Magnetic moments of V2Mn2AlB3 (P63/mmc)

The starting structure is that of V4AlC3 (P63/mmc), with the V on one of its sites replaced by Mn, and C replaced by B.

VASP relaxed the atoms and the lattice in PBE, with PBE PAW potentials (B, Al, V_pv, Mn_pv), a 520 eV cutoff, Gaussian smearing of 0.1 eV and 10×10×1 k-points along the computed cell's own vectors. The spins are collinear and spin–orbit coupling is left out, so no moment has an orbital part. An atom's moment is the part within a sphere round it, so the atoms' moments needn't add up to the cell's. In a test, such moments on V to Ni lay typically 0.2 to 0.4 μB from measured ordered moments. In a test, a search of spin orders like the one below ended with antiparallel spins for three in four known antiferromagnets, and with parallel ones for seven in eight ferromagnets.

Computing times, on virtual CPUs of a shared server
Method | k-points | Work | Runs | Total CPU time
PBE (VASP) | 10×10×1 | 1 cell of 16 atoms, relaxed | 4 | 26 min
A total includes any relaxation, mostly from another method's geometry, and further runs for band edges, spin states, other properties or references, whose cells and meshes can differ.

The PBE formation energy is against the pure elements, each relaxed by the same method, and has no fitted corrections. In a test on known compounds, such values lay typically 0.05 eV per atom from measured enthalpies, and over 0.18 in one case of ten. It doesn't show whether the crystal is stable against other compounds.

The crystal is hexagonal, P63/mmc (No. 194), with a = 2.975 Å, c = 22.269 Å. These and the sites are of the conventional cell, and the computed one has 16 atoms.

Element | Site | Position | Spin moment in PBE (μB)
B | 4f | 2/3, 1/3, 0.1150 | −0.08
B | 2a | 0, 0, 0 | 0.01
Al | 2c | 1/3, 2/3, 1/4 | −0.04
V | 4f | 1/3, 2/3, 0.0554 | −0.06
Mn | 4e | 0, 0, 0.1605 | 1.74

Property | Method and value
Net spin moment of the 16-atom cell | PBE gives 6.16 μB
Formation energy | PBE gives −0.317 eV/atom
Volume | PBE gives 10.67 Å³ per atom

In PBE the state given has parallel spins, and no gap or one of under 0.1 eV. Its spins started with sizes of 2.5 μB on V and 4 μB on Mn. The crystal was first relaxed from a start with parallel spins, and two other patterns of signs were then tried at that geometry. The first state is the one given. The nearest other had antiparallel spins that cancel, and lay 7 meV per atom of Mn above it. So small a difference leaves the true order open. The relaxation kept the symmetry of the atoms and their starting spins. Any distortions of under 0.02 Å were then averaged out.